Relaxed structures: KAgSiF6

In KAgSiF6, one Ag atom in 6 was replaced by Mg, Ca or Pb. All runs used one cell of 54 atoms, in which the atoms and the lattice relaxed.

KAgSiF6 (P312), relaxed in PBEsol:
{"group": "P312", "cell": {"a": 5.715, "c": 5.121}, "sites": [["Ag", "1f", "2/3", "1/3", 0.5], ["F", "6l", 0.0897, 0.4221, 0.3076], ["K", "1a", 0, 0, 0], ["Si", "1d", "1/3", "2/3", 0.5]]}

KAgSiF6 (P312), relaxed in r2SCAN+D3(BJ):
{"group": "P312", "cell": {"a": 5.723, "c": 4.898}, "sites": [["Ag", "1f", "2/3", "1/3", 0.5], ["F", "6l", 0.0911, 0.4238, 0.3006], ["K", "1a", 0, 0, 0], ["Si", "1d", "1/3", "2/3", 0.5]]}

Mg substituting for Ag in KAgSiF6 (P312), 1 in 6, spin-polarized, relaxed in r2SCAN:
{"group": "R3", "cell": {"a": 9.565, "c": 30.647}, "sites": [["Ag", "3a", 0, 0, 0.0845], ["Ag", "3a", 0, 0, 0.2669], ["Ag", "3a", 0, 0, 0.4484], ["Ag", "3a", 0, 0, 0.5351], ["Ag", "3a", 0, 0, 0.7686], ["F", "9b", 0.0051, 0.1903, 0.7116], ["F", "9b", 0.0291, 0.2328, 0.2158], ["F", "9b", 0.0451, 0.2366, 0.0402], ["F", "9b", 0.0507, 0.2018, 0.3897], ["F", "9b", 0.0539, 0.4964, 0.2261], ["F", "9b", 0.0706, 0.1964, 0.8865], ["F", "9b", 0.1198, 0.3744, 0.2852], ["F", "9b", 0.1389, 0.3397, 0.1116], ["F", "9b", 0.151, 0.3876, 0.4503], ["F", "9b", 0.1804, 0.3716, 0.7661], ["F", "9b", 0.1898, 0.8057, 0.9449], ["F", "9b", 0.1901, 0.4606, 0.6199], ["K", "9b", 0.0018, 0.6927, 0.678], ["K", "9b", 0.0206, 0.6702, 0.8367], ["Mg", "3a", 0, 0, 0.9228], ["Si", "9b", 0.0047, 0.3351, 0.4113], ["Si", "9b", 0.0141, 0.3126, 0.9191]]}

Mg substituting for Ag in KAgSiF6 (P312), 1 in 6, spin-polarized, relaxed in PBEsol:
{"group": "R3", "cell": {"a": 9.617, "c": 31.258}, "sites": [["Ag", "3a", 0, 0, 0.0742], ["Ag", "3a", 0, 0, 0.2553], ["Ag", "3a", 0, 0, 0.57], ["Ag", "3a", 0, 0, 0.7978], ["Ag", "3a", 0, 0, 0.8825], ["F", "9b", 0.0256, 0.4805, 0.5521], ["F", "9b", 0.0548, 0.4589, 0.3815], ["F", "9b", 0.0552, 0.5143, 0.8993], ["F", "9b", 0.0572, 0.5221, 0.7207], ["F", "9b", 0.063, 0.2056, 0.3796], ["F", "9b", 0.0668, 0.4876, 0.2156], ["F", "9b", 0.129, 0.4254, 0.7829], ["F", "9b", 0.146, 0.4625, 0.2874], ["F", "9b", 0.148, 0.4131, 0.9566], ["F", "9b", 0.1662, 0.3841, 0.4401], ["F", "9b", 0.1905, 0.458, 0.607], ["F", "9b", 0.1998, 0.0733, 0.4449], ["K", "9b", 0.0085, 0.6574, 0.8319], ["K", "9b", 0.0086, 0.6994, 0.658], ["Mg", "3a", 0, 0, 0.4102], ["Si", "9b", 0.0064, 0.3368, 0.5866], ["Si", "9b", 0.0311, 0.3552, 0.0801]]}

Mg substituting for Ag in KAgSiF6 (P312), 1 in 6, spin-polarized, relaxed in r2SCAN+D3(BJ):
{"group": "R3", "cell": {"a": 9.495, "c": 30.083}, "sites": [["Ag", "3a", 0, 0, 0.0892], ["Ag", "3a", 0, 0, 0.2741], ["Ag", "3a", 0, 0, 0.4465], ["Ag", "3a", 0, 0, 0.5344], ["Ag", "3a", 0, 0, 0.7712], ["F", "9b", 0.0032, 0.1863, 0.7108], ["F", "9b", 0.0237, 0.2243, 0.215], ["F", "9b", 0.033, 0.2237, 0.0396], ["F", "9b", 0.0402, 0.1979, 0.3865], ["F", "9b", 0.0571, 0.4937, 0.2253], ["F", "9b", 0.0702, 0.1951, 0.8855], ["F", "9b", 0.1189, 0.3664, 0.2853], ["F", "9b", 0.1377, 0.3343, 0.1109], ["F", "9b", 0.152, 0.3793, 0.4494], ["F", "9b", 0.1778, 0.3628, 0.7675], ["F", "9b", 0.1831, 0.8016, 0.9452], ["F", "9b", 0.189, 0.4585, 0.6199], ["K", "9b", 0.0013, 0.6892, 0.1721], ["K", "9b", 0.005, 0.6907, 0.68], ["Mg", "3a", 0, 0, 0.9231], ["Si", "9b", 0.0049, 0.3371, 0.4105], ["Si", "9b", 0.018, 0.3151, 0.9188]]}

Ca substituting for Ag in KAgSiF6 (P312), 1 in 6, relaxed in r2SCAN:
{"group": "R32", "cell": {"a": 9.998, "c": 29.867}, "sites": [["Ag", "3a", 0, 0, 0], ["Ag", "6c", 0, 0, 0.1629], ["Ag", "6c", 0, 0, 0.3321], ["Ca", "3b", 0, 0, 0.5], ["F", "18f", 0.06, 0.4975, 0.8032], ["F", "18f", 0.0635, 0.2576, 0.7993], ["F", "18f", 0.0742, 0.2281, 0.4664], ["F", "18f", 0.0781, 0.4926, 0.9669], ["F", "18f", 0.0781, 0.2522, 0.9668], ["F", "18f", 0.0802, 0.4961, 0.3014], ["K", "18f", 0.0051, 0.6587, 0.4151], ["Si", "9d", 0, 0.333, 0], ["Si", "9e", 0, 0.3197, 0.5]]}

Ca substituting for Ag in KAgSiF6 (P312), 1 in 6, relaxed in PBEsol:
{"group": "R32", "cell": {"a": 9.958, "c": 30.625}, "sites": [["Ag", "3b", 0, 0, 0.5], ["Ag", "6c", 0, 0, 0.1676], ["Ag", "6c", 0, 0, 0.3355], ["Ca", "3a", 0, 0, 0], ["F", "18f", 0.0619, 0.4991, 0.3038], ["F", "18f", 0.0652, 0.2572, 0.2998], ["F", "18f", 0.0745, 0.2279, 0.967], ["F", "18f", 0.0791, 0.4945, 0.4675], ["F", "18f", 0.0793, 0.252, 0.4675], ["F", "18f", 0.0809, 0.4969, 0.8018], ["K", "18f", 0.0035, 0.6582, 0.9147], ["Si", "9d", 0, 0.3206, 0], ["Si", "9e", 0, 0.3334, 0.5]]}

Ca substituting for Ag in KAgSiF6 (P312), 1 in 6, relaxed in r2SCAN+D3(BJ):
{"group": "R32", "cell": {"a": 9.976, "c": 29.202}, "sites": [["Ag", "3b", 0, 0, 0.5], ["Ag", "6c", 0, 0, 0.1689], ["Ag", "6c", 0, 0, 0.3395], ["Ca", "3a", 0, 0, 0], ["F", "18f", 0.0598, 0.4964, 0.3019], ["F", "18f", 0.0631, 0.2556, 0.2989], ["F", "18f", 0.0756, 0.2288, 0.9659], ["F", "18f", 0.0766, 0.2508, 0.4658], ["F", "18f", 0.0772, 0.4918, 0.466], ["F", "18f", 0.0805, 0.4977, 0.8012], ["K", "18f", 0.0059, 0.6587, 0.9152], ["Si", "9d", 0, 0.32, 0], ["Si", "9e", 0, 0.3325, 0.5]]}
